Relaxed structures: HfIr3

In HfIr3, every Hf atom was replaced by Cr, Fe, Zr or Ta. Each began in the structure of HfIr3, and the atoms and the lattice relaxed within its symmetry.

CrIr3 (Pm-3m), spin-polarized, relaxed in PBE (GPAW):
{"group": "Pm-3m", "cell": {"a": 3.815}, "sites": [["Cr", "1a", 0, 0, 0], ["Ir", "3c", 0, 0.5, 0.5]]}

TaIr3 (Pm-3m), held on the lattice of HfIr3, relaxed in PBE (GPAW):
{"group": "Pm-3m", "cell": {"a": 3.965}, "sites": [["Ir", "3c", 0, 0.5, 0.5], ["Ta", "1a", 0, 0, 0]]}

TaIr3 (Pm-3m), held on the lattice of HfIr3, relaxed in PBEsol (VASP):
{"group": "Pm-3m", "cell": {"a": 3.921}, "sites": [["Ir", "3c", 0, 0.5, 0.5], ["Ta", "1a", 0, 0, 0]]}

TaIr3 (Pm-3m), held on the lattice of HfIr3, relaxed in LDA (SIESTA):
{"group": "Pm-3m", "cell": {"a": 3.893}, "sites": [["Ir", "3c", 0, 0.5, 0.5], ["Ta", "1a", 0, 0, 0]]}
